Relaxed structures from a DFT study of Al on Mo's site in MoTe2 (P63/mmc)

They can include metastable forms and reference structures, such as a clean host or a free molecule. Learned potentials proposed many of the starting structures, and made any amorphous part.

A periodic cell (AlMo17Te36, charge +1), relaxed in DD-RSH-CAM:
54
Lattice="10.6266 0 0 5.3133 9.2029 0 0 0 14.1809" pbc="T T T"
Te 8.893 7.183 1.648
Te 1.849 0.864 1.746
Te 5.281 0.992 1.684
Te 7.089 4.094 1.745
Te 10.529 4.246 1.738
Te 5.322 7.149 1.741
Te 12.352 7.156 1.696
Te 3.555 4.101 1.822
Te 8.929 1.058 2.108
Mo 3.635 1.991 3.545
Mo 6.887 2.079 3.545
Al 11.438 2.523 3.544
Mo 5.39 5.152 3.545
Mo 12.389 5.216 3.545
Mo 8.725 5.31 3.546
Mo 7.187 7.964 3.543
Mo 14.113 7.986 3.546
Mo 10.6 8.177 3.545
Te 8.927 1.058 4.985
Te 1.85 0.862 5.343
Te 3.554 4.101 5.268
Te 7.09 4.094 5.346
Te 5.324 7.148 5.349
Te 5.281 0.99 5.406
Te 10.529 4.243 5.351
Te 8.892 7.184 5.442
Te 12.353 7.154 5.395
Te 3.538 2.047 8.86
Te 7.087 2.04 8.86
Te 10.621 2.043 8.858
Te 5.307 5.109 8.859
Te 8.848 5.11 8.866
Te 12.397 5.109 8.857
Te 7.076 8.177 8.865
Te 10.626 8.183 8.868
Te 14.167 8.185 8.856
Mo 1.771 1.029 10.634
Mo 5.317 1.033 10.635
Mo 8.86 1.026 10.634
Mo 3.543 4.092 10.635
Mo 7.083 4.089 10.635
Mo 10.63 4.09 10.634
Mo 5.311 7.159 10.634
Mo 8.856 7.16 10.634
Mo 12.406 7.158 10.634
Te 3.538 2.046 12.411
Te 7.088 2.039 12.413
Te 10.621 2.042 12.411
Te 5.307 5.108 12.41
Te 8.848 5.108 12.404
Te 12.398 5.109 12.41
Te 7.078 8.175 12.404
Te 10.628 8.179 12.4
Te 14.166 8.184 12.409

A periodic cell (AlMo17Te36, net moment 3 μB), relaxed in DD-RSH-CAM:
54
Lattice="10.6266 0 0 5.3133 9.2029 0 0 0 14.1809" pbc="T T T"
Te 5.334 0.989 1.65
Te 8.902 7.194 1.685
Te 12.381 7.203 1.664
Te 1.856 0.932 1.775
Te 3.51 4.072 1.841
Te 7.097 4.09 1.777
Te 10.59 4.222 1.764
Te 5.321 7.151 1.768
Te 8.848 1.013 1.92
Mo 3.705 1.934 3.545
Mo 6.918 2.03 3.545
Al 10.93 2.243 3.543
Mo 5.342 5.123 3.545
Mo 8.802 5.281 3.544
Mo 12.383 5.308 3.544
Mo 14.102 8.036 3.546
Mo 7.181 8.052 3.544
Mo 10.664 8.212 3.545
Te 8.846 1.011 5.175
Te 3.51 4.072 5.248
Te 1.855 0.931 5.313
Te 7.098 4.09 5.312
Te 10.59 4.218 5.323
Te 5.322 7.15 5.323
Te 5.333 0.987 5.44
Te 8.902 7.193 5.404
Te 12.381 7.199 5.426
Te 3.548 2.05 8.859
Te 7.095 2.049 8.858
Te 10.633 2.049 8.86
Te 5.317 5.114 8.859
Te 8.859 5.115 8.86
Te 12.405 5.114 8.857
Te 7.088 8.182 8.86
Te 10.634 8.187 8.869
Te 14.178 8.188 8.857
Mo 1.783 1.03 10.634
Mo 5.326 1.038 10.636
Mo 8.868 1.031 10.635
Mo 3.551 4.096 10.635
Mo 7.094 4.096 10.635
Mo 10.637 4.1 10.635
Mo 5.323 7.164 10.635
Mo 8.862 7.163 10.635
Mo 12.416 7.163 10.634
Te 3.547 2.049 12.412
Te 7.097 2.048 12.413
Te 10.633 2.048 12.41
Te 5.317 5.113 12.411
Te 8.858 5.114 12.41
Te 12.405 5.115 12.411
Te 7.088 8.182 12.41
Te 10.635 8.183 12.401
Te 14.178 8.187 12.411

A periodic cell (AlMo17Te36, charge -1, net moment 2 μB), relaxed in DD-RSH-CAM:
54
Lattice="10.6266 0 0 5.3133 9.2029 0 0 0 14.1809" pbc="T T T"
Te 5.333 0.99 1.666
Te 8.885 7.183 1.681
Te 12.379 7.202 1.673
Te 1.838 0.967 1.791
Te 8.817 0.997 1.803
Te 3.505 4.069 1.836
Te 7.096 4.078 1.783
Te 10.61 4.187 1.787
Te 5.308 7.164 1.777
Mo 3.706 1.937 3.542
Mo 6.947 2.003 3.542
Al 10.674 2.089 3.542
Mo 5.333 5.121 3.542
Mo 8.803 5.272 3.542
Mo 12.385 5.313 3.541
Mo 7.183 8.059 3.542
Mo 14.084 8.08 3.543
Mo 10.64 8.197 3.542
Te 3.504 4.069 5.248
Te 1.839 0.966 5.292
Te 8.816 0.997 5.282
Te 7.096 4.078 5.3
Te 10.61 4.186 5.297
Te 5.309 7.164 5.308
Te 5.335 0.988 5.418
Te 8.886 7.182 5.403
Te 12.379 7.199 5.41
Te 3.539 2.044 8.852
Te 7.085 2.044 8.853
Te 10.625 2.045 8.857
Te 5.309 5.11 8.857
Te 8.853 5.11 8.852
Te 12.396 5.109 8.851
Te 7.08 8.18 8.853
Te 10.625 8.182 8.866
Te 14.169 8.182 8.851
Mo 1.778 1.023 10.631
Mo 5.316 1.035 10.633
Mo 8.856 1.024 10.632
Mo 3.54 4.09 10.632
Mo 7.089 4.091 10.632
Mo 10.629 4.099 10.633
Mo 5.315 7.163 10.632
Mo 8.851 7.157 10.632
Mo 12.409 7.157 10.631
Te 3.538 2.044 12.413
Te 7.087 2.044 12.412
Te 10.626 2.044 12.407
Te 5.31 5.109 12.407
Te 8.852 5.109 12.411
Te 12.397 5.11 12.412
Te 7.081 8.18 12.411
Te 10.626 8.178 12.398
Te 14.169 8.181 12.411

A periodic cell (AlMo17Te36, charge -2, net moment 1 μB), relaxed in DD-RSH-CAM:
54
Lattice="10.6266 0 0 5.3133 9.2029 0 0 0 14.1809" pbc="T T T"
Te 5.334 0.99 1.661
Te 8.889 7.193 1.68
Te 12.377 7.204 1.677
Te 1.822 0.97 1.791
Te 8.826 1.006 1.811
Te 3.497 4.065 1.841
Te 7.104 4.077 1.796
Te 10.605 4.186 1.783
Te 5.314 7.153 1.783
Mo 3.713 1.918 3.543
Mo 6.945 1.983 3.54
Al 10.682 2.101 3.541
Mo 5.331 5.112 3.542
Mo 8.822 5.285 3.541
Mo 12.37 5.309 3.541
Mo 7.188 8.06 3.542
Mo 14.075 8.082 3.543
Mo 10.634 8.213 3.542
Te 3.497 4.066 5.243
Te 1.823 0.97 5.292
Te 8.827 1.006 5.272
Te 7.105 4.075 5.285
Te 10.605 4.183 5.299
Te 5.314 7.153 5.302
Te 5.338 0.989 5.422
Te 8.89 7.192 5.404
Te 12.376 7.201 5.407
Te 3.539 2.044 8.85
Te 12.395 5.109 8.848
Te 7.079 8.179 8.85
Te 14.17 8.184 8.848
Te 7.087 2.043 8.851
Te 10.626 2.046 8.857
Te 5.309 5.109 8.855
Te 8.853 5.11 8.85
Te 10.624 8.181 8.865
Mo 1.78 1.021 10.631
Mo 5.316 1.036 10.634
Mo 8.856 1.024 10.632
Mo 3.539 4.089 10.632
Mo 7.089 4.09 10.632
Mo 10.629 4.102 10.634
Mo 5.315 7.162 10.633
Mo 8.848 7.156 10.632
Mo 12.41 7.156 10.631
Te 3.536 2.043 12.416
Te 7.089 2.043 12.416
Te 10.627 2.044 12.408
Te 5.309 5.108 12.41
Te 8.851 5.11 12.414
Te 12.397 5.11 12.415
Te 7.08 8.18 12.415
Te 10.626 8.177 12.399
Te 14.17 8.182 12.414

A periodic cell (AlMo17Te36, charge -3), relaxed in DD-RSH-CAM:
54
Lattice="10.6266 0 0 5.3133 9.2029 0 0 0 14.1809" pbc="T T T"
Te 5.313 0.995 1.697
Te 12.373 7.181 1.709
Te 1.801 0.97 1.807
Te 8.799 0.989 1.837
Te 3.491 4.063 1.837
Te 7.073 4.094 1.791
Te 10.598 4.157 1.797
Te 5.307 7.138 1.789
Te 8.867 7.172 1.758
Mo 6.923 2.034 3.55
Mo 3.658 1.949 3.554
Al 10.66 2.079 3.554
Mo 5.303 5.106 3.553
Mo 8.816 5.201 3.552
Mo 12.364 5.258 3.552
Mo 14.093 8.046 3.555
Mo 7.125 8.093 3.554
Mo 10.639 8.197 3.553
Te 1.808 0.967 5.304
Te 8.801 0.988 5.265
Te 3.49 4.066 5.269
Te 7.074 4.093 5.31
Te 10.598 4.153 5.308
Te 5.308 7.137 5.323
Te 8.868 7.17 5.348
Te 5.317 0.995 5.408
Te 12.372 7.179 5.398
Te 7.08 8.177 8.85
Te 14.17 8.184 8.849
Te 3.538 2.044 8.851
Te 7.089 2.043 8.852
Te 10.626 2.046 8.864
Te 5.31 5.11 8.859
Te 8.854 5.111 8.852
Te 12.395 5.109 8.851
Te 10.625 8.182 8.871
Mo 1.784 1.017 10.636
Mo 5.316 1.041 10.64
Mo 8.852 1.021 10.638
Mo 3.536 4.088 10.638
Mo 7.092 4.089 10.638
Mo 10.627 4.107 10.641
Mo 5.315 7.166 10.639
Mo 8.846 7.154 10.638
Mo 12.414 7.154 10.636
Te 3.536 2.043 12.426
Te 7.09 2.043 12.427
Te 10.627 2.044 12.412
Te 5.31 5.109 12.417
Te 8.85 5.111 12.426
Te 12.397 5.111 12.425
Te 7.082 8.18 12.425
Te 10.627 8.178 12.406
Te 14.169 8.184 12.424

A periodic cell (AlMo17Te36, charge +1, net moment 2 μB), relaxed in DD-RSH-CAM:
54
Lattice="10.6266 0 0 5.3133 9.2029 0 0 0 14.1809" pbc="T T T"
Te 8.892 7.186 1.638
Te 5.314 0.986 1.667
Te 12.367 7.189 1.678
Te 1.847 0.902 1.77
Te 3.513 4.077 1.825
Te 7.091 4.087 1.759
Te 10.561 4.242 1.764
Te 5.317 7.148 1.758
Te 8.848 1.015 1.91
Mo 3.675 1.945 3.543
Mo 6.921 2.04 3.542
Al 10.939 2.247 3.542
Mo 5.351 5.121 3.542
Mo 8.742 5.316 3.544
Mo 12.388 5.278 3.542
Mo 7.193 7.996 3.541
Mo 14.104 8.037 3.544
Mo 10.617 8.181 3.542
Te 8.848 1.016 5.173
Te 1.848 0.9 5.314
Te 3.513 4.077 5.26
Te 7.091 4.086 5.326
Te 10.562 4.239 5.32
Te 5.319 7.147 5.327
Te 5.314 0.984 5.418
Te 8.891 7.187 5.447
Te 12.367 7.187 5.407
Te 3.535 2.042 8.855
Te 7.082 2.041 8.856
Te 10.62 2.042 8.857
Te 5.302 5.106 8.857
Te 8.845 5.107 8.86
Te 12.392 5.107 8.854
Te 7.073 8.174 8.86
Te 10.622 8.18 8.868
Te 14.165 8.181 8.855
Mo 1.77 1.024 10.631
Mo 5.313 1.032 10.632
Mo 8.856 1.024 10.632
Mo 3.537 4.088 10.632
Mo 7.08 4.088 10.632
Mo 10.626 4.092 10.632
Mo 5.308 7.156 10.632
Mo 8.849 7.156 10.631
Mo 12.404 7.155 10.631
Te 3.534 2.042 12.409
Te 7.083 2.04 12.409
Te 10.621 2.041 12.407
Te 5.302 5.105 12.407
Te 8.845 5.106 12.403
Te 12.392 5.107 12.408
Te 7.074 8.173 12.404
Te 10.623 8.176 12.395
Te 14.164 8.179 12.407

A periodic cell (AlMo17Te36, net moment 1 μB), relaxed in DD-RSH-CAM:
54
Lattice="10.6266 0 0 5.3133 9.2029 0 0 0 14.1809" pbc="T T T"
Te 1.834 0.892 1.728
Te 5.294 0.988 1.666
Te 10.547 4.22 1.719
Te 8.896 7.186 1.698
Te 12.354 7.167 1.676
Te 3.528 4.085 1.84
Te 7.083 4.098 1.757
Te 5.321 7.141 1.752
Te 8.936 1.062 2.12
Mo 3.638 1.942 3.545
Mo 6.875 2.066 3.544
Al 11.459 2.537 3.544
Mo 5.365 5.138 3.545
Mo 12.351 5.244 3.544
Mo 8.792 5.251 3.545
Mo 7.164 8.048 3.544
Mo 14.094 7.982 3.545
Mo 10.648 8.204 3.545
Te 8.934 1.066 4.97
Te 3.528 4.085 5.249
Te 7.084 4.097 5.332
Te 5.32 7.14 5.338
Te 1.834 0.889 5.36
Te 5.293 0.986 5.423
Te 10.549 4.218 5.371
Te 8.897 7.185 5.391
Te 12.356 7.166 5.414
Te 3.538 2.045 8.86
Te 7.087 2.041 8.86
Te 10.621 2.043 8.859
Te 5.306 5.108 8.857
Te 8.848 5.11 8.863
Te 12.396 5.109 8.857
Te 7.077 8.175 8.862
Te 10.625 8.181 8.866
Te 14.168 8.184 8.857
Mo 1.771 1.026 10.634
Mo 5.316 1.031 10.636
Mo 8.86 1.026 10.635
Mo 3.542 4.092 10.635
Mo 7.083 4.09 10.635
Mo 10.628 4.092 10.635
Mo 5.312 7.157 10.635
Mo 8.855 7.16 10.635
Mo 12.405 7.159 10.634
Te 3.537 2.045 12.412
Te 7.088 2.041 12.413
Te 10.621 2.042 12.411
Te 5.306 5.107 12.413
Te 8.848 5.109 12.408
Te 12.396 5.109 12.411
Te 7.078 8.175 12.407
Te 10.626 8.178 12.404
Te 14.167 8.183 12.41
